Magnetic moments of RbMgMnF6 (Imma)

The starting structure is that of RbNiCrF6 (Imma), with Cr replaced by Mn, and Ni replaced by Mg.

Method
VASP relaxed the atoms and the lattice in PBE+U, with PBE PAW potentials (F, Mg, Mn_pv, Rb_sv), a 520 eV cutoff, Gaussian smearing of 0.05 eV, U = 3.9 eV on Mn d and 4×4×4 k-points along the computed cell's own vectors. r2SCAN was run once at that geometry, with no U, from the same starting spins. The spins are collinear and spin–orbit coupling is left out, so no moment has an orbital part. An atom's moment is the part within a sphere round it, so the atoms' moments needn't add up to the cell's. In a test, such moments on V to Ni lay typically 0.2 to 0.4 μB from measured ordered moments. In a test, a search of spin orders like the one below ended with antiparallel spins for three in four known antiferromagnets, and with parallel ones for seven in eight ferromagnets.

Computing times, on virtual CPUs of a shared Intel Xeon server
Method | k-points | Work | Runs | Total CPU time
PBE+U (VASP) | 4×4×4 | 1 cell of 18 atoms, relaxed | 5 | 1.9 h
r2SCAN (VASP) | 4×4×4 | 1 cell of 18 atoms, fixed geometry | 1 | 83 min
A total includes any relaxation, mostly from another method's geometry, and further runs for band edges, spin states, other properties or references, whose cells and meshes can differ.

The PBE+U formation energy is against the pure elements, each relaxed by the same method but with no U on Mn. It includes the fitted corrections of Wang et al. (2021) that the Materials Project uses: −0.462 eV for each F and −1.668 eV for each Mn. In a test on known compounds, such values lay typically 0.05 eV per atom from measured enthalpies, and over 0.18 in one case of ten. It doesn't show whether the crystal is stable against other compounds.

Structure
The crystal is orthorhombic (Imma). Its 18-atom cell in POSCAR format:
RbMgMnF6
1.0
-3.6047 3.8616 5.0901
3.6047 -3.8616 5.0901
3.6047 3.8616 -5.0901
F Mg Mn Rb
12 2 2 2
Direct
0.8342 0.5842 0.25
0.4274 0.1774 0.25
0.8197 0.1898 0.2502
0.4396 0.5695 0.2498
0.8197 0.5695 0.6299
0.4396 0.1898 0.8701
0.1658 0.4158 0.75
0.5726 0.8226 0.75
0.1803 0.8102 0.7498
0.5604 0.4305 0.7502
0.1803 0.4305 0.3701
0.5604 0.8102 0.1299
0.5 0.5 0.5
0.5 0 0
0.5 0.5 0
0 0.5 0.5
0.8644 0.1144 0.75
0.1356 0.8856 0.25

Spin moments in μB, in the same order of atoms:
PBE+U: 0.00 0.00 0.00 0.00 0.00 0.00 0.00 0.00 0.00 0.00 0.00 0.00 0.00 0.00 3.81 −3.81 0.00 0.00
r2SCAN: 0.00 0.00 −0.01 0.01 −0.01 0.01 0.00 0.00 −0.01 0.01 −0.01 0.01 0.00 0.00 3.72 −3.72 0.00 0.00

Results
Property | Method and value
Net spin moment of the 18-atom cell | PBE+U gives 0.00 μB, r2SCAN gives 0.00 μB
Formation energy | PBE+U gives −3.246 eV/atom
Volume | PBE+U gives 15.75 Å³ per atom

In PBE+U the state given has antiparallel spins that cancel, and a gap at the computed k-points. Its spins started with sizes of 5 μB on Mn. The crystal was first relaxed from a start with parallel spins, and one other pattern of signs was then tried at that geometry. That lay 16 meV per atom of Mn below the first state, so it was relaxed in its turn and is the one given. The first had parallel spins, with a net moment of 8.00 μB for this cell. An order that wasn't tried may lie lower. The relaxation kept the symmetry of the atoms and their starting spins. Any distortions of under 0.02 Å were then averaged out.